Orthorhombic Mg2CdZnSe3S from first principles

This crystal was built from Mg2CdZnTe4 (Amm2; itself made from MgCdTe2 by substitution) by replacing Te by Se, then replacing 25% of the Se by S in an ordered pattern.

We optimised the atoms and lattice with plane-wave r2SCAN in our DFT code, keeping the symmetry. For comparison we relaxed it with the hybrid HSE06 (VASP) and PBEsol (our DFT code).

Computing times, on virtual CPUs of a shared AMD EPYC server
Method | k-points | One run
r2SCAN (our DFT code) | 6×4×4 | 71 s on 1 CPU
PBEsol (our DFT code) | 6×4×4 | 44 s on 1 CPU
r2SCAN+D3(BJ)-ATM (our DFT code) | 6×4×4 | 33 s on 1 CPU
OFR2 (VASP) | 6×4×4 | not given
DD-r2SCANH (our DFT code) | 4×2×2 | 82 s on 1 CPU
HSE06 (VASP) | 4×3×3 | not given
One run is the wall time to compute the 8-atom cell from scratch, at fixed geometry with those k-points, plus any analysis of its bands, orbitals and charges, which differs between methods. One run of DD-r2SCANH (our DFT code) leaves out the run for its permittivity. Semilocal runs correct the energies, forces and stresses of HSE06 (VASP) for a coarse k-mesh, and a single run's time leaves them out.

The formation energy's elemental references include the S8 molecule. The HSE06 k-mesh is coarse, which can put its gap about 0.05 eV off.

data_Mg2CdZnSe3S
_symmetry_space_group_name_H-M 'Amm2'
_symmetry_Int_Tables_number 38
_cell_length_a 4.142
_cell_length_b 8.304
_cell_length_c 11.684
_cell_angle_alpha 90
_cell_angle_beta 90
_cell_angle_gamma 90
loop_
_atom_site_label
_atom_site_fract_x
_atom_site_fract_y
_atom_site_fract_z
Mg1 0.5 0.2438 0.2466
Zn1 0 0 0.5004
Cd1 0 0 0.0044
S1 0.5 0 0.1308
Se1 0 0.2391 0.3757
Se2 0.5 0 0.6197

Property | r2SCAN | HSE06 | PBEsol
Band gap (eV) | 2.36 | 2.81 | 1.71
Formation energy (eV/atom) | −1.160 | −1.122 | −0.943
Volume per atom (Å³) | 25.11 | 25.23 | 24.77
Mean static permittivity | 8.0 | n/a | 8.6
Bulk modulus (GPa) | n/a | n/a | 55

In r2SCAN the gap is direct; the valence edge is mainly Se p; the conduction edge is mainly Mg s, Cd s and Se s. The hybrid DD-r2SCANH in our DFT code disagrees on the band gap, giving 3.52 eV.

At 0 K, r2SCAN finds no imaginary vibration at the zone centre. Its r2SCAN energy of mixing from Mg2CdZnSe4 and Mg2CdZnS4 in the Amm2 structure is −4 meV/atom.